Relaxed structures: SrCaZr2O6

In SrCaZr2O6, every Sr atom was replaced by Ba or Pb. Each began in the structure of SrCaZr2O6, and the atoms and the lattice relaxed within its symmetry.

PbCaZr2O6 (P4/mmm), unstable to distortion according to a learned potential, relaxed in PBE (VASP):
{"group": "P4/mmm", "cell": {"a": 5.887, "c": 4.161}, "sites": [["Ca", "1a", 0, 0, 0], ["O", "2f", 0, 0.5, 0], ["O", "4k", 0.2445, 0.2445, 0.5], ["Pb", "1c", 0.5, 0.5, 0], ["Zr", "2e", 0, 0.5, 0.5]]}

BaCaZr2O6 (P4/mmm), held on the lattice of SrCaZr2O6, relaxed in PBE (VASP):
{"group": "P4/mmm", "cell": {"a": 5.878, "c": 4.156}, "sites": [["Ba", "1c", 0.5, 0.5, 0], ["Ca", "1a", 0, 0, 0], ["O", "2f", 0, 0.5, 0], ["O", "4k", 0.2452, 0.2452, 0.5], ["Zr", "2e", 0, 0.5, 0.5]]}
